Relaxed structures: YNi2Si2

Films of YNi2Si2 with (100) faces were cut to different thicknesses. Each has the bulk's composition, and bare surfaces. The in-plane lattice was held at the bulk's, and all atoms relaxed.

YNi2Si2 (I4/mmm), relaxed in LDA (CP2K):
{"group": "I4/mmm", "cell": {"a": 3.878, "c": 9.363}, "sites": [["Ni", "4d", 0, 0.5, 0.25], ["Si", "4e", 0, 0, 0.3728], ["Y", "2a", 0, 0, 0]]}

The (100) surface of YNi2Si2 (I4/mmm), 4.0 Å film, relaxed in PBE (GPAW):
10
Lattice="9.5519 0 0 0 3.9703 0 0 0 14.9852" pbc="T T F"
Si 1.272 1.985 6.302
Si 8.28 1.985 6.302
Ni 2.296 0 6.721
Ni 7.255 0 6.721
Y 4.776 1.985 6.844
Y 0 0 8.142
Ni 2.48 1.985 8.264
Ni 7.072 1.985 8.264
Si 3.504 0 8.683
Si 6.048 0 8.683

The (100) surface of YNi2Si2 (I4/mmm), 4.0 Å film, relaxed in LDA (CP2K):
10
Lattice="9.366 0 0 0 3.8776 0 0 0 14.9852" pbc="T T F"
Si 1.244 1.939 6.307
Si 8.122 1.939 6.307
Ni 2.245 0 6.761
Ni 7.121 0 6.761
Y 4.683 1.939 6.836
Y 0 0 8.149
Ni 2.438 1.939 8.224
Ni 6.929 1.939 8.224
Si 3.439 0 8.678
Si 5.927 0 8.678

The (100) surface of YNi2Si2 (I4/mmm), 6.0 Å film, relaxed in PBE (GPAW):
15
Lattice="9.5519 0 0 0 3.9703 0 0 0 16.9703" pbc="T T F"
Si 1.283 1.985 6.382
Si 8.269 1.985 6.382
Y 4.776 1.985 6.569
Ni 2.305 0 6.673
Ni 7.247 0 6.673
Y 0 0 8.485
Si 3.589 0 8.485
Si 5.962 0 8.485
Ni 2.359 1.985 8.485
Ni 7.193 1.985 8.485
Ni 2.305 0 10.297
Ni 7.247 0 10.297
Y 4.776 1.985 10.402
Si 1.283 1.985 10.589
Si 8.269 1.985 10.589

The (100) surface of YNi2Si2 (I4/mmm), 6.0 Å film, relaxed in LDA (CP2K):
15
Lattice="9.366 0 0 0 3.8776 0 0 0 16.9703" pbc="T T F"
Si 1.264 1.939 6.423
Si 8.103 1.939 6.423
Y 4.683 1.939 6.589
Ni 2.256 0 6.737
Ni 7.11 0 6.737
Y 0 0 8.485
Si 3.527 0 8.485
Si 5.839 0 8.485
Ni 2.319 1.939 8.485
Ni 7.047 1.939 8.485
Ni 2.256 0 10.233
Ni 7.11 0 10.233
Y 4.683 1.939 10.382
Si 1.264 1.939 10.547
Si 8.103 1.939 10.547

The (100) surface of YNi2Si2 (I4/mmm), 7.9 Å film, relaxed in PBE (GPAW):
20
Lattice="9.5519 0 0 0 3.9703 0 0 0 18.9555" pbc="T T F"
Si 1.286 1.985 6.363
Si 8.266 1.985 6.363
Y 4.776 1.985 6.607
Ni 2.326 0 6.684
Ni 7.226 0 6.684
Y 0 0 8.396
Si 3.585 0 8.531
Si 5.967 0 8.531
Ni 2.382 1.985 8.463
Ni 7.17 1.985 8.463
Si 1.191 1.985 10.425
Si 8.361 1.985 10.425
Ni 2.394 0 10.492
Ni 7.158 0 10.492
Y 4.776 1.985 10.559
Y 0 0 12.348
Ni 2.45 1.985 12.271
Ni 7.102 1.985 12.271
Si 3.49 0 12.592
Si 6.062 0 12.592

The (100) surface of YNi2Si2 (I4/mmm), 7.9 Å film, relaxed in LDA (CP2K):
20
Lattice="9.366 0 0 0 3.8776 0 0 0 18.9555" pbc="T T F"
Si 1.266 1.939 6.427
Si 8.1 1.939 6.427
Y 4.683 1.939 6.651
Ni 2.283 0 6.776
Ni 7.083 0 6.776
Y 0 0 8.416
Ni 2.343 1.939 8.485
Ni 7.023 1.939 8.485
Si 3.52 0 8.569
Si 5.846 0 8.569
Si 1.163 1.939 10.387
Si 8.203 1.939 10.387
Ni 2.34 0 10.47
Ni 7.026 0 10.47
Y 4.683 1.939 10.54
Ni 2.4 1.939 12.179
Ni 6.966 1.939 12.179
Y 0 0 12.304
Si 3.417 0 12.528
Si 5.949 0 12.528
